Relaxed structures: CoPdAg2In

Biaxial strain was applied to CoPdAg2In in the (0001) plane. Positive strain is tensile. Indices refer to the conventional cell of the ordered crystal (P3m1). The atoms and the rest of the lattice relaxed, so that the only stress is the imposed one.

CoPdAg2In (P3m1), spin-polarized, relaxed in r2SCAN+rVV10:
{"group": "P3m1", "cell": {"a": 4.263, "c": 5.694}, "sites": [["Ag", "1a", 0, 0, 0.9442], ["Ag", "1c", "2/3", "1/3", 0.1668], ["Co", "1b", "1/3", "2/3", 0.7866], ["In", "1a", 0, 0, 0.4395], ["Pd", "1c", "2/3", "1/3", 0.6629]]}

CoPdAg2In (P3m1), +0.8% biaxial strain in the (0001) plane, spin-polarized, relaxed in r2SCAN:
{"group": "P3m1", "cell": {"a": 4.32, "c": 5.687}, "sites": [["Ag", "1a", 0, 0, 0.9437], ["Ag", "1c", "2/3", "1/3", 0.1659], ["Co", "1b", "1/3", "2/3", 0.7862], ["In", "1a", 0, 0, 0.441], ["Pd", "1c", "2/3", "1/3", 0.6632]]}

CoPdAg2In (P3m1), +0.8% biaxial strain in the (0001) plane, spin-polarized, relaxed in PBEsol:
{"group": "P3m1", "cell": {"a": 4.27, "c": 5.589}, "sites": [["Ag", "1a", 0, 0, 0.9465], ["Ag", "1c", "2/3", "1/3", 0.1711], ["Co", "1b", "1/3", "2/3", 0.7665], ["In", "1a", 0, 0, 0.4449], ["Pd", "1c", "2/3", "1/3", 0.671]]}

CoPdAg2In (P3m1), +0.8% biaxial strain in the (0001) plane, spin-polarized, relaxed in r2SCAN+rVV10:
{"group": "P3m1", "cell": {"a": 4.297, "c": 5.652}, "sites": [["Ag", "1a", 0, 0, 0.9437], ["Ag", "1c", "2/3", "1/3", 0.166], ["Co", "1b", "1/3", "2/3", 0.7869], ["In", "1a", 0, 0, 0.4402], ["Pd", "1c", "2/3", "1/3", 0.6632]]}

CoPdAg2In (P3m1), +1.6% biaxial strain in the (0001) plane, spin-polarized, relaxed in r2SCAN:
{"group": "P3m1", "cell": {"a": 4.354, "c": 5.648}, "sites": [["Ag", "1a", 0, 0, 0.9434], ["Ag", "1c", "2/3", "1/3", 0.1652], ["Co", "1b", "1/3", "2/3", 0.7864], ["In", "1a", 0, 0, 0.4417], ["Pd", "1c", "2/3", "1/3", 0.6633]]}

CoPdAg2In (P3m1), +1.6% biaxial strain in the (0001) plane, spin-polarized, relaxed in PBEsol:
{"group": "P3m1", "cell": {"a": 4.304, "c": 5.556}, "sites": [["Ag", "1a", 0, 0, 0.9464], ["Ag", "1c", "2/3", "1/3", 0.171], ["Co", "1b", "1/3", "2/3", 0.7651], ["In", "1a", 0, 0, 0.4458], ["Pd", "1c", "2/3", "1/3", 0.6717]]}

CoPdAg2In (P3m1), +1.6% biaxial strain in the (0001) plane, spin-polarized, relaxed in r2SCAN+rVV10:
{"group": "P3m1", "cell": {"a": 4.331, "c": 5.613}, "sites": [["Ag", "1a", 0, 0, 0.9434], ["Ag", "1c", "2/3", "1/3", 0.1653], ["Co", "1b", "1/3", "2/3", 0.7871], ["In", "1a", 0, 0, 0.441], ["Pd", "1c", "2/3", "1/3", 0.6633]]}

CoPdAg2In (P3m1), +2.4% biaxial strain in the (0001) plane, spin-polarized, relaxed in r2SCAN:
{"group": "P3m1", "cell": {"a": 4.388, "c": 5.612}, "sites": [["Ag", "1a", 0, 0, 0.9432], ["Ag", "1c", "2/3", "1/3", 0.1645], ["Co", "1b", "1/3", "2/3", 0.7864], ["In", "1a", 0, 0, 0.4425], ["Pd", "1c", "2/3", "1/3", 0.6633]]}

CoPdAg2In (P3m1), +2.4% biaxial strain in the (0001) plane, spin-polarized, relaxed in PBEsol:
{"group": "P3m1", "cell": {"a": 4.338, "c": 5.528}, "sites": [["Ag", "1a", 0, 0, 0.9464], ["Ag", "1c", "2/3", "1/3", 0.1712], ["Co", "1b", "1/3", "2/3", 0.7634], ["In", "1a", 0, 0, 0.4466], ["Pd", "1c", "2/3", "1/3", 0.6724]]}

CoPdAg2In (P3m1), +2.4% biaxial strain in the (0001) plane, spin-polarized, relaxed in r2SCAN+rVV10:
{"group": "P3m1", "cell": {"a": 4.365, "c": 5.579}, "sites": [["Ag", "1a", 0, 0, 0.9432], ["Ag", "1c", "2/3", "1/3", 0.1646], ["Co", "1b", "1/3", "2/3", 0.7872], ["In", "1a", 0, 0, 0.4418], ["Pd", "1c", "2/3", "1/3", 0.6633]]}

CoPdAg2In (P3m1), +2.4% biaxial strain in the (0001) plane, spin-polarized, relaxed in HSE06:
{"group": "P3m1", "cell": {"a": 4.43, "c": 5.632}, "sites": [["Ag", "1a", 0, 0, 0.9438], ["Ag", "1c", "2/3", "1/3", 0.1615], ["Co", "1b", "1/3", "2/3", 0.7896], ["In", "1a", 0, 0, 0.4462], ["Pd", "1c", "2/3", "1/3", 0.6588]]}

CoPdAg2In (P3m1), +2.4% biaxial strain in the (0001) plane, other dimensions held, spin-polarized, relaxed in r2SCAN:
{"group": "P3m1", "cell": {"a": 4.388, "c": 5.728}, "sites": [["Ag", "1a", 0, 0, 0.9431], ["Ag", "1c", "2/3", "1/3", 0.1648], ["Co", "1b", "1/3", "2/3", 0.7855], ["In", "1a", 0, 0, 0.4429], ["Pd", "1c", "2/3", "1/3", 0.6637]]}

CoPdAg2In (P3m1), +2.4% biaxial strain in the (0001) plane, other dimensions held, spin-polarized, relaxed in PBEsol:
{"group": "P3m1", "cell": {"a": 4.338, "c": 5.631}, "sites": [["Ag", "1a", 0, 0, 0.946], ["Ag", "1c", "2/3", "1/3", 0.1709], ["Co", "1b", "1/3", "2/3", 0.7639], ["In", "1a", 0, 0, 0.4468], ["Pd", "1c", "2/3", "1/3", 0.6724]]}

CoPdAg2In (P3m1), +2.4% biaxial strain in the (0001) plane, other dimensions held, spin-polarized, relaxed in r2SCAN+rVV10:
{"group": "P3m1", "cell": {"a": 4.365, "c": 5.694}, "sites": [["Ag", "1a", 0, 0, 0.9431], ["Ag", "1c", "2/3", "1/3", 0.1649], ["Co", "1b", "1/3", "2/3", 0.7864], ["In", "1a", 0, 0, 0.442], ["Pd", "1c", "2/3", "1/3", 0.6636]]}
